HfZrAl2 (Amm2)

HfZrAl2 was derived from HfZrGa2 (Amm2) by replacing Ga by Al.

The geometry is from r2SCAN (our DFT code, 500 eV cutoff) under symmetry constraints. Values from PBEsol (our DFT code) follow a separate relaxation.

Computing times, on virtual CPUs of a shared AMD EPYC server
Method | k-points | One run
r2SCAN (our DFT code) | 9×10×10 | 59 s on 1 CPU
PBEsol (our DFT code) | 9×10×10 | 34 s on 1 CPU
TASK (VASP) | 9×10×10 | not given
MS2 (GPAW) | 9×10×10 | not given
HSE06 (our DFT code) | 7×8×8 | 52 s on 4 CPUs
One run is the wall time to compute the 4-atom cell from scratch, at fixed geometry with those k-points, plus any analysis of its bands, orbitals and charges, which differs between methods.

The cell's proportions changed by 33% as it relaxed. The plasma energy is the unscreened one, from the bands' slopes on the Fermi surface, which was sampled on a fine grid of its own, and not on the k-mesh. It is not the plasmon's energy, which is shifted by transitions between bands. Among metals that have been measured, Drude fits to optical data mostly come within 10% of such values for simple and noble metals. They are up to about 40% lower for transition metals and their compounds, and lower still for strongly correlated ones. The mean over directions is a root mean square. Spin-orbit coupling can matter with Hf: in tests on metals with 5d elements, it lowered the plasma energy by 5% typically and 17% at most. The resistivity is only the part that phonons cause in a perfect, ordered crystal, by the Boltzmann equation with harmonic phonons and no thermal expansion. In tests, half of 74 compounds measured 1.1 to 2 times r2SCAN's value, or 1.2 to 2.1 times PBEsol's, in part from their defects. A quarter measured more, carbides often several times as much, and a few about a third less than was computed. Spin-orbit coupling is left out, and can matter with Hf: in tests with Ta, W, Re, Ir and Pt, leaving it out put the resistivity 4 to 36% low. The mean over directions is the inverse of the mean conductivity, and is near a polycrystal's value.

Orthorhombic, Amm2 (No. 38), with a = 4.258 Å, b = 3.327 Å, c = 10.845 Å
Al 2a (0, 0, 0.7144), 2b (1/2, 0, 0.5727)
Zr 2b (1/2, 0, 0.3048)
Hf 2a (0, 0, 0.9833)

Formation energy (eV/atom): r2SCAN gives −0.489, PBEsol gives −0.435
Volume per atom (Å³): r2SCAN gives 19.21, PBEsol gives 18.85
Resistivity from phonons at 300 K (mean over directions), in μΩ cm: r2SCAN gives 27.2, PBEsol gives 31.5
Drude plasma energy (mean over directions), in eV: r2SCAN gives 4.67, PBEsol gives 4.47

It has no band gap in r2SCAN, and the states at the Fermi level are mainly Zr d and Hf d. It has none in HSE06 either.

At 0 K, r2SCAN finds no imaginary vibration in a supercell of 256 atoms.